Crystal record: Sr3HgF8 (Pm-3m)

This crystal was modelled from SrF2 (Fm-3m) by replacing 25% of the Sr by Hg in an ordered pattern.

r2SCAN: meta-GGA DFT (VASP), gave the structure
HSE06: hybrid DFT (VASP), at the r2SCAN geometry
PBEsol: plane-wave DFT (VASP), relaxed for itself

Computing times, on virtual CPUs of a shared Intel Xeon server
Method | k-points | One run
r2SCAN (VASP) | 4×4×4 | not given
PBEsol (VASP) | 4×4×4 | not given
TASK (GPAW) | 4×4×4 | 5.4 min on 4 CPUs
TASK (GPAW, second run) | 4×4×4 | 3.7 min on 4 CPUs
B3LYP (Quantum ESPRESSO) | 2×2×2 | not given
HSE06 (VASP) | 2×2×2 | not given
HSE06+BSE (VASP) | 4×4×4 | not given
One run is the wall time to compute the 12-atom cell from scratch, at fixed geometry with those k-points, plus any analysis of its bands, orbitals and charges, which differs between methods. The time of a method with +BSE in its name includes its semilocal bands and screening, but not the run whose gap it borrows.

Spin-orbit coupling is left out of the properties listed below, though the crystal holds Hg. The thermal expansion is from quasi-harmonic theory to first order, for the perfect crystal. Against 74 measured crystals, r2SCAN's mean coefficient was typically 10% off, and one time in ten 30% or more. PBEsol's was no worse, at 9% and 21%. The phonons were computed in supercells, with k-meshes of their own.

The crystal is cubic (Pm-3m). Its primitive cell in POSCAR format:
Sr3HgF8
1.0
5.7391 0 0
0 -5.7391 0
0 0 -5.7391
F Hg Sr
8 1 3
Direct
0.2467 0.7533 0.7533
0.2467 0.2467 0.2467
0.7533 0.7533 0.2467
0.7533 0.2467 0.7533
0.7533 0.2467 0.2467
0.7533 0.7533 0.7533
0.2467 0.2467 0.7533
0.2467 0.7533 0.2467
0 0 0
0 0.5 0.5
0.5 0 0.5
0.5 0.5 0

At 0 K, r2SCAN finds no imaginary vibration at the zone centre, though PBEsol in the program Quantum ESPRESSO finds a vibration that is very soft or unstable. Its r2SCAN energy of mixing from SrF2 and HgF2 in the Fm-3m structure is +8 meV/atom.

Property | Method and value
Band gap (eV) | r2SCAN gives 3.80, HSE06 gives 5.25, PBEsol gives 3.15
Formation energy (eV/atom) | r2SCAN gives −3.590, PBEsol gives −3.319
Volume per atom (Å³) | r2SCAN gives 15.75, PBEsol gives 15.56
Mean linear thermal expansion coefficient at 300 K (10⁻⁶/K) | r2SCAN gives 18.0, PBEsol gives 20.2

In r2SCAN the gap is indirect; the valence edge is mainly F p and Hg d. Excitons were added by the Bethe-Salpeter equation (HSE06+BSE, in VASP), on r2SCAN bands moved rigidly to the gap of HSE06. A supercell's folded zone can make an indirect gap and its exciton count as direct. In tests, such excitons' binding energies lay 10 to 90% above those of published calculations. The ions are held still. In a polar crystal their screening weakens the real binding, at times severalfold if it is well under 1 eV. The equation's k-mesh and limited bands can put its refractive index 5% off, or 10% near the absorption edge. HSE06's gap is often 1 to 3 eV too narrow in a wide-gap crystal, and about 1 eV in a thin film, which puts the excitons too low by as much, and an index up to 15% too high. In HSE06+BSE, the lowest direct exciton's binding energy is 2.00 eV and the mean refractive index at 589 nm is 1.60. The binding energy counts from the smallest direct gap, and that exciton is dark or weak.